Relaxed structures: LaYO3

One point defect at a time was put into LaYO3: Y vacancy; O interstitial. The perfect cell has 30 atoms. Its lattice was held, and the atoms relaxed.

A neutral Y vacancy in LaYO3 (P3m1), 30-atom cell, spin-polarized, relaxed in PBEsol (VASP):
29
Lattice="5.6689 -3.2729 0 -5.6689 -3.2729 0 0 0 -11.8235" pbc="T T T"
O -1.576 -3.456 -10.503
Y 3.863 -2.358 -10.299
Y 0.192 -2.172 -10.299
O 1.976 -3.21 -9.686
O -0.015 -0.111 -9.686
O -1.857 -5.324 -8.088
O -0.099 -2.28 -8.088
O -3.677 -2.244 -7.571
La 1.916 -3.268 -7.349
La 0.007 -0.03 -7.349
La -1.836 -3.307 -7.015
O 3.889 -4.082 -5.866
O 1.698 -1.332 -5.865
O 0.065 -4.404 -5.799
O -1.988 -3.219 -4.468
Y 1.776 -5.392 -4.408
Y -0.01 -2.158 -4.372
Y 3.751 -2.19 -4.372
O 1.871 -3.268 -3.85
O 5.653 -3.264 -3.851
O -1.929 -5.276 -2.2
O -3.75 -2.202 -2.197
O -0.177 -2.242 -2.2
La 1.861 -3.257 -1.425
La 5.638 -3.261 -1.425
La -2.003 -3.211 -1.041
O 3.903 -4.065 -0.091
O 1.691 -1.353 -0.09
O -0.073 -4.326 -0.046

A neutral O interstitial in LaYO3 (P3m1), 30-atom cell, relaxed in PBEsol (VASP):
31
Lattice="5.6689 -3.2729 0 -5.6689 -3.2729 0 0 0 -11.8235" pbc="T T T"
O -0.116 -4.41 -11.8
O 1.792 -1.168 -11.8
O -1.457 -0.841 -11.306
Y -1.871 -5.412 -10.16
Y -3.813 -2.201 -10.175
Y 0.047 -2.187 -10.16
O 1.91 -3.291 -9.746
O -1.895 -3.246 -9.746
O -5.635 -3.253 -9.649
O -3.788 -2.187 -7.955
O -0.013 -2.197 -7.975
O 3.76 -2.186 -7.975
La -1.913 -3.289 -7.206
La 1.864 -3.285 -7.206
La -0.01 -0.006 -7.195
O -0.042 -4.38 -5.862
O 1.855 -1.119 -5.862
O -1.948 -1.125 -5.791
Y 3.688 -2.269 -4.38
Y -3.85 -2.223 -4.387
Y -0.121 -2.218 -4.38
O -0.061 -0.035 -3.956
O -1.975 -3.371 -3.923
O 1.762 -3.298 -3.923
O 3.677 -2.335 -2.178
O -3.873 -2.236 -2.216
O -0.184 -2.194 -2.178
La -2.001 -3.436 -1.437
La 1.693 -3.288 -1.437
La -0.037 -0.021 -1.402
O -2.564 -1.48 -0.181
